Relaxed structures: CS2

The crystal structure of CS2 at 1.5 GPa was changed from Pnma to trigonal prismatic (2H), Pna21, P42/mnm or Pa-3. The composition was held, and the atoms and the lattice relaxed at 1.5 GPa within each structure's symmetry.

CS2 (Pnma), at 1.5 GPa, relaxed in r2SCAN+D3(BJ):
{"group": "Pnma", "cell": {"a": 8.128, "b": 6.135, "c": 5.414}, "sites": [["C", "4c", 0.1305, 0.25, 0.502], ["S", "4c", 0.016, 0.25, 0.731], ["S", "4c", 0.2457, 0.25, 0.2739]]}

CS2 (Pnma), at 1.5 GPa, relaxed in HSE06+D3(BJ):
{"group": "Pnma", "cell": {"a": 8.163, "b": 6.098, "c": 5.366}, "sites": [["C", "4c", 0.1305, 0.25, 0.5031], ["S", "4c", 0.017, 0.25, 0.7336], ["S", "4c", 0.2448, 0.25, 0.2735]]}

CS2 (P63/mmc), at 1.5 GPa, relaxed in r2SCAN+D3(BJ):
{"group": "P6_3/mmc", "cell": {"a": 2.786, "c": 11.841}, "sites": [["C", "2c", "1/3", "2/3", 0.25], ["S", "4f", "1/3", "2/3", 0.6323]]}

CS2 (P63/mmc), at 1.5 GPa, relaxed in rVV10:
{"group": "P6_3/mmc", "cell": {"a": 2.87, "c": 11.724}, "sites": [["C", "2c", "1/3", "2/3", 0.25], ["S", "4f", "1/3", "2/3", 0.6293]]}

CS2 (P63/mmc), at 1.5 GPa, relaxed in HSE06+D3(BJ):
{"group": "P6_3/mmc", "cell": {"a": 2.717, "c": 11.727}, "sites": [["C", "2c", "1/3", "2/3", 0.25], ["S", "4f", "1/3", "2/3", 0.6329]]}

CS2 (Pna21), at 1.5 GPa, relaxed in r2SCAN+D3(BJ):
{"group": "Pna2_1", "cell": {"a": 11.044, "b": 3.774, "c": 6.551}, "sites": [["C", "4a", 0.1281, 0.4435, 0.1019], ["S", "4a", 0.0082, 0.2756, 0.026], ["S", "4a", 0.2473, 0.6121, 0.1801]]}

CS2 (Pna21), at 1.5 GPa, relaxed in rVV10:
{"group": "Pna2_1", "cell": {"a": 10.928, "b": 3.767, "c": 6.552}, "sites": [["C", "4a", 0.1283, 0.4509, 0.1018], ["S", "4a", 0.006, 0.2792, 0.0274], ["S", "4a", 0.2498, 0.6234, 0.1788]]}

CS2 (Pna21), at 1.5 GPa, relaxed in HSE06+D3(BJ):
{"group": "Pna2_1", "cell": {"a": 10.996, "b": 3.762, "c": 6.522}, "sites": [["C", "4a", 0.1279, 0.4415, 0.1021], ["S", "4a", 0.0077, 0.274, 0.0264], ["S", "4a", 0.2475, 0.6096, 0.1796]]}

CS2 (P42/mnm), at 1.5 GPa, relaxed in r2SCAN+D3(BJ):
{"group": "P4_2/mnm", "cell": {"a": 4.943, "c": 5.63}, "sites": [["C", "2a", 0, 0, 0], ["S", "4f", 0.2215, 0.2215, 0]]}

CS2 (P42/mnm), at 1.5 GPa, relaxed in rVV10:
{"group": "P4_2/mnm", "cell": {"a": 4.922, "c": 5.614}, "sites": [["C", "2a", 0, 0, 0], ["S", "4f", 0.2242, 0.2242, 0]]}

CS2 (P42/mnm), at 1.5 GPa, relaxed in HSE06+D3(BJ):
{"group": "P4_2/mnm", "cell": {"a": 4.922, "c": 5.625}, "sites": [["C", "2a", 0, 0, 0], ["S", "4f", 0.2217, 0.2217, 0]]}

CS2 (Pa-3), at 1.5 GPa, relaxed in r2SCAN+D3(BJ):
{"group": "Pa-3", "cell": {"a": 6.516}, "sites": [["C", "4a", 0, 0, 0], ["S", "8c", 0.1372, 0.1372, 0.1372]]}

CS2 (Pa-3), at 1.5 GPa, relaxed in rVV10:
{"group": "Pa-3", "cell": {"a": 6.493}, "sites": [["C", "4a", 0, 0, 0], ["S", "8c", 0.1388, 0.1388, 0.1388]]}

CS2 (Pa-3), at 1.5 GPa, relaxed in HSE06+D3(BJ):
{"group": "Pa-3", "cell": {"a": 6.494}, "sites": [["C", "4a", 0, 0, 0], ["S", "8c", 0.1373, 0.1373, 0.1373]]}
